MnPtIn (P63/mmc)

MnPtIn was modelled from MnPtGa (P63/mmc) by replacing Ga by In.

The geometry is from PBE (VASP, 500 eV cutoff) under symmetry constraints. Single-point runs followed with r2SCAN (VASP) and all-electron LDA (FLEUR). Values from the machine-learned potential PET-OMat-S follow a separate relaxation.

Computing times, on virtual CPUs of a shared server
Method | k-points | One run
PBE (VASP) | 10×10×7 | not given
LDA (FLEUR) | 10×10×7 | 3.7 min on 8 CPUs
r2SCAN (VASP) | 10×10×7 | not given
PET-OMat-S | n/a | under 1 s on 1 CPU
One run is the wall time to compute the 6-atom cell from scratch, at fixed geometry with those k-points, plus any analysis of its bands, orbitals and charges, which differs between methods.

A machine-learned potential finds that this structure, once disturbed, distorts and gains at least 28 meV per atom. The density of states is a broadened average over interpolated bands, and can be 20% or more from the value at the Fermi level itself. The formation energy's elemental references include antiferromagnetic fcc Mn. The spins were started parallel, and another order may lie lower.

The crystal is hexagonal, P63/mmc (No. 194), with a = 4.619 Å, c = 5.692 Å. Its sites are Mn 2a (0, 0, 0); In 2d (2/3, 1/3, 1/4); Pt 2c (1/3, 2/3, 1/4).

Property | PBE | PET-OMat-S | r2SCAN | LDA
Formation energy (eV/atom) | −0.235 | −0.248 | n/a | n/a
Spin moment per atom (μB) | 1.32 | n/a | 1.41 | 1.27
Volume per atom (Å³) | 17.53 | 17.55 | n/a | n/a
Density of states at E_F (states/eV per atom) | 0.55 | n/a | 0.32 | 0.65

It has no band gap in PBE, and the states at the Fermi level are mainly Mn d and Pt d.

At 0 K, PET-OMat-S finds it unstable against strain.